Relaxed structures: GaN

The amount of Cr in GaN was varied, by putting it in place of one Ga atom in cells of 54, 32 and 16 atoms. In each cell the atoms and the lattice relaxed.

GaN (F-43m), relaxed in PBEsol+U (Quantum ESPRESSO):
{"group": "F-43m", "cell": {"a": 4.5}, "sites": [["Ga", "4a", 0, 0, 0], ["N", "4c", 0.25, 0.25, 0.25]]}

GaN (F-43m), relaxed in LDA (CP2K):
{"group": "F-43m", "cell": {"a": 4.478}, "sites": [["Ga", "4a", 0, 0, 0], ["N", "4c", 0.25, 0.25, 0.25]]}

Cr substituting for Ga in GaN (F-43m), 3.7% Cr, spin-polarized, relaxed in r2SCAN (our DFT code):
{"group": "F-43m", "cell": {"a": 13.503}, "sites": [["Cr", "4a", 0, 0, 0], ["Ga", "16e", 0.1666, 0.1666, 0.3334], ["Ga", "16e", 0.1667, 0.1667, 0.6667], ["Ga", "24f", 0, 0, 0.3334], ["Ga", "48h", 0.0002, 0.1668, 0.8332], ["N", "4d", 0.25, 0.25, 0.75], ["N", "16e", 0.0833, 0.0833, 0.4167], ["N", "16e", 0.0836, 0.0836, 0.0836], ["N", "24g", 0.0834, 0.25, 0.25], ["N", "48h", 0.0834, 0.0834, 0.7499]]}

Cr substituting for Ga in GaN (F-43m), 3.7% Cr, spin-polarized, relaxed in PBEsol (our DFT code):
{"group": "F-43m", "cell": {"a": 13.5}, "sites": [["Cr", "4a", 0, 0, 0], ["Ga", "16e", 0.1666, 0.1666, 0.3334], ["Ga", "16e", 0.1667, 0.1667, 0.6667], ["Ga", "24f", 0, 0, 0.3334], ["Ga", "48h", 0.0004, 0.1667, 0.8333], ["N", "4d", 0.25, 0.25, 0.75], ["N", "16e", 0.0825, 0.0825, 0.0825], ["N", "16e", 0.0833, 0.0833, 0.4167], ["N", "24g", 0.0833, 0.25, 0.25], ["N", "48h", 0.0833, 0.0833, 0.7499]]}

Cr substituting for Ga in GaN (F-43m), 3.7% Cr, spin-polarized, relaxed in r2SCAN+rVV10 (our DFT code):
{"group": "F-43m", "cell": {"a": 13.474}, "sites": [["Cr", "4a", 0, 0, 0], ["Ga", "16e", 0.1666, 0.1666, 0.3334], ["Ga", "16e", 0.1667, 0.1667, 0.6667], ["Ga", "24f", 0, 0, 0.3334], ["Ga", "48h", 0.0003, 0.1668, 0.8332], ["N", "4d", 0.25, 0.25, 0.75], ["N", "16e", 0.0833, 0.0833, 0.4167], ["N", "16e", 0.0835, 0.0835, 0.0835], ["N", "24g", 0.0834, 0.25, 0.25], ["N", "48h", 0.0833, 0.0833, 0.7499]]}

Cr substituting for Ga in GaN (F-43m), 6.25% Cr, spin-polarized, relaxed in r2SCAN (our DFT code):
{"group": "I-43m", "cell": {"a": 9.007}, "sites": [["Cr", "2a", 0, 0, 0], ["Ga", "6b", 0, 0, 0.5], ["Ga", "24g", 0.0005, 0.2503, 0.7497], ["N", "8c", 0.1252, 0.1252, 0.1252], ["N", "24g", 0.1249, 0.375, 0.375]]}

Cr substituting for Ga in GaN (F-43m), 6.25% Cr, spin-polarized, relaxed in PBEsol (our DFT code):
{"group": "I-43m", "cell": {"a": 9.002}, "sites": [["Cr", "2a", 0, 0, 0], ["Ga", "6b", 0, 0, 0.5], ["Ga", "24g", 0.0006, 0.25, 0.75], ["N", "8c", 0.1239, 0.1239, 0.1239], ["N", "24g", 0.1248, 0.3749, 0.3749]]}

Cr substituting for Ga in GaN (F-43m), 6.25% Cr, spin-polarized, relaxed in r2SCAN+rVV10 (our DFT code):
{"group": "I-43m", "cell": {"a": 8.988}, "sites": [["Cr", "2a", 0, 0, 0], ["Ga", "6b", 0, 0, 0.5], ["Ga", "24g", 0.0005, 0.2503, 0.7497], ["N", "8c", 0.1252, 0.1252, 0.1252], ["N", "24g", 0.1249, 0.375, 0.375]]}

Cr substituting for Ga in GaN (F-43m), 12.5% Cr, spin-polarized, relaxed in r2SCAN (our DFT code):
{"group": "F-43m", "cell": {"a": 9.014}, "sites": [["Cr", "4a", 0, 0, 0], ["Ga", "4b", 0, 0, 0.5], ["Ga", "24g", 0.0003, 0.25, 0.75], ["N", "16e", 0.1249, 0.1249, 0.6249], ["N", "16e", 0.1251, 0.1251, 0.1251]]}

Cr substituting for Ga in GaN (F-43m), 12.5% Cr, spin-polarized, relaxed in PBEsol (our DFT code):
{"group": "F-43m", "cell": {"a": 9.005}, "sites": [["Cr", "4a", 0, 0, 0], ["Ga", "4b", 0, 0, 0.5], ["Ga", "24g", 0.0005, 0.25, 0.75], ["N", "16e", 0.124, 0.124, 0.124], ["N", "16e", 0.1249, 0.1249, 0.6249]]}

Cr substituting for Ga in GaN (F-43m), 12.5% Cr, spin-polarized, relaxed in PBEsol+U (Quantum ESPRESSO):
{"group": "F-43m", "cell": {"a": 9.024}, "sites": [["Cr", "4a", 0, 0, 0], ["Ga", "4b", 0, 0, 0.5], ["Ga", "24g", 0.0003, 0.25, 0.75], ["N", "16e", 0.1249, 0.1249, 0.6249], ["N", "16e", 0.1261, 0.1261, 0.1261]]}

Cr substituting for Ga in GaN (F-43m), 12.5% Cr, spin-polarized, relaxed in r2SCAN+rVV10 (our DFT code):
{"group": "F-43m", "cell": {"a": 8.994}, "sites": [["Cr", "4a", 0, 0, 0], ["Ga", "4b", 0, 0, 0.5], ["Ga", "24g", 0.0003, 0.25, 0.75], ["N", "16e", 0.1249, 0.1249, 0.6249], ["N", "16e", 0.1251, 0.1251, 0.1251]]}

Cr substituting for Ga in GaN (F-43m), 12.5% Cr, spin-polarized, relaxed in HSE06 (our DFT code):
{"group": "F-43m", "cell": {"a": 9.013}, "sites": [["Cr", "4a", 0, 0, 0], ["Ga", "4b", 0, 0, 0.5], ["Ga", "24g", 0.0003, 0.25, 0.75], ["N", "16e", 0.1249, 0.1249, 0.6249], ["N", "16e", 0.125, 0.125, 0.125]]}

Cr substituting for Ga in GaN (F-43m), 12.5% Cr, spin-polarized, relaxed in LDA (CP2K):
{"group": "F-43m", "cell": {"a": 8.96}, "sites": [["Cr", "4a", 0, 0, 0], ["Ga", "4b", 0, 0, 0.5], ["Ga", "24g", 0.0005, 0.25, 0.75], ["N", "16e", 0.1238, 0.1238, 0.1238], ["N", "16e", 0.1249, 0.1249, 0.6249]]}
